Relaxed structures: RuFe

Hydrostatic pressure was applied to RuFe. The atoms and the lattice relaxed at each pressure.

RuFe (Cmmm), at 4 GPa, spin-polarized, relaxed in PBE (VASP):
{"group": "Cmmm", "cell": {"a": 2.835, "b": 4.345, "c": 4.208}, "sites": [["Fe", "2c", 0, 0.5, 0.5], ["Ru", "2a", 0, 0, 0]]}

RuFe (Cmmm), at 8 GPa, spin-polarized, relaxed in PBE (VASP):
{"group": "Cmmm", "cell": {"a": 2.819, "b": 4.318, "c": 4.187}, "sites": [["Fe", "2c", 0, 0.5, 0.5], ["Ru", "2a", 0, 0, 0]]}

RuFe (Cmmm), at 12 GPa, spin-polarized, relaxed in PBE (VASP):
{"group": "Cmmm", "cell": {"a": 2.805, "b": 4.293, "c": 4.166}, "sites": [["Fe", "2c", 0, 0.5, 0.5], ["Ru", "2a", 0, 0, 0]]}

RuFe (Cmmm), at 16 GPa, spin-polarized, relaxed in PBE (VASP):
{"group": "Cmmm", "cell": {"a": 2.793, "b": 4.27, "c": 4.147}, "sites": [["Fe", "2c", 0, 0.5, 0.5], ["Ru", "2a", 0, 0, 0]]}
